Relaxed structures: WSeTe

Biaxial strain was applied to WSeTe in the (0001) plane. Positive strain is tensile. The atoms and the rest of the lattice relaxed, so that the only stress is the imposed one.

WSeTe (P63mc), -2.25% biaxial strain in the (0001) plane, relaxed in PBE+D3(BJ):
{"group": "P6_3mc", "cell": {"a": 3.311, "c": 13.362}, "sites": [["Se", "2b", "1/3", "2/3", 0.8806], ["Te", "2b", "1/3", "2/3", 0.6129], ["W", "2b", "1/3", "2/3", 0.2565]]}

WSeTe (P63mc), -2.25% biaxial strain in the (0001) plane, other dimensions held, relaxed in PBE+D3(BJ):
{"group": "P6_3mc", "cell": {"a": 3.311, "c": 13.237}, "sites": [["Se", "2b", "1/3", "2/3", 0.8817], ["Te", "2b", "1/3", "2/3", 0.6118], ["W", "2b", "1/3", "2/3", 0.2566]]}
